Magnetic moments of Tb3Co6Ge2 (Im-3m)

The starting structure is that of Nd3Ni6Si2 (Im-3m), with Nd replaced by Tb, Ni replaced by Co, and Si replaced by Ge.

Method
VASP relaxed the atoms and the lattice in PBE, with PBE PAW potentials (Co, Ge_d, Tb_3), a 520 eV cutoff, Gaussian smearing of 0.1 eV and 4×4×4 k-points along the computed cell's own vectors. The spins are collinear and spin–orbit coupling is left out, so no moment has an orbital part. An atom's moment is the part within a sphere round it, so the atoms' moments needn't add up to the cell's. In a test, such moments on V to Ni lay typically 0.2 to 0.4 μB from measured ordered moments. In a test, a search of spin orders like the one below ended with antiparallel spins for three in four known antiferromagnets, and with parallel ones for seven in eight ferromagnets.

Computing times, on virtual CPUs of a shared server
Method | k-points | Work | Runs | Total CPU time
PBE (VASP) | 4×4×4 | 1 cell of 22 atoms, relaxed | 4 | 4.1 h
A total includes any relaxation, mostly from another method's geometry, and further runs for band edges, spin states, other properties or references, whose cells and meshes can differ.

The 4f electrons of Tb are frozen in the core, as in Tb³⁺, so no computed moment includes theirs. By Hund's rules the free ion has 9 μB, from spin and orbit together, and a crystal's field can lower that. The PBE formation energy is against the pure elements, each relaxed by the same method, and has no fitted corrections. In a test on known compounds, such values lay typically 0.05 eV per atom from measured enthalpies, and over 0.18 in one case of ten. It doesn't show whether the crystal is stable against other compounds.

Structure
The crystal is cubic (Im-3m). Its 22-atom cell in JSON:
{"lattice_angstrom": [[-4.4115, 4.4115, 4.4115], [4.4115, -4.4115, 4.4115], [4.4115, 4.4115, -4.4115]], "species": ["Co", "Co", "Co", "Co", "Co", "Co", "Co", "Co", "Co", "Co", "Co", "Co", "Ge", "Ge", "Ge", "Ge", "Tb", "Tb", "Tb", "Tb", "Tb", "Tb"], "fractional": [[0.3407, 0.3407, 0.6814], [0.6593, 0.0, 0.3407], [0.0, 0.6593, 0.3407], [0.6593, 0.3407, 0.0], [0.3407, 0.6814, 0.3407], [0.0, 0.3407, 0.6593], [0.3407, 0.6593, 0.0], [0.3407, 0.0, 0.6593], [0.6814, 0.3407, 0.3407], [0.6593, 0.6593, 0.3186], [0.6593, 0.3186, 0.6593], [0.3186, 0.6593, 0.6593], [0.0, 0.0, 0.5], [0.0, 0.5, 0.0], [0.5, 0.0, 0.0], [0.5, 0.5, 0.5], [0.714, 0.714, 0.0], [0.286, 0.0, 0.286], [0.0, 0.286, 0.286], [0.286, 0.286, 0.0], [0.714, 0.0, 0.714], [0.0, 0.714, 0.714]]}

Spin moments in μB, without the 4f electrons of Tb, in the same order of atoms:
PBE: 0.73 0.73 0.73 0.73 0.73 0.73 0.73 0.73 0.73 0.73 0.73 0.73 −0.02 −0.02 −0.02 −0.02 −0.11 −0.11 −0.11 −0.11 −0.11 −0.11

Results
Property | Method and value
Net spin moment of the 22-atom cell, without the 4f electrons of Tb | PBE gives 7.89 μB
Formation energy | PBE gives −0.367 eV/atom
Volume | PBE gives 15.61 Å³ per atom

In PBE the state given has parallel spins, and no gap or one of under 0.1 eV. Its spins started with sizes of 2.5 μB on Co. The crystal was first relaxed from a start with parallel spins, and two other patterns of signs were then tried at that geometry. The first state is the one given. The nearest other had no atom with a moment of 0.1 μB or more, with a net moment of 0.00 μB for this cell, and lay 20 meV per atom of Co above it. An order that wasn't tried may lie lower. The relaxation kept the symmetry of the atoms and their starting spins. Any distortions of under 0.02 Å were then averaged out.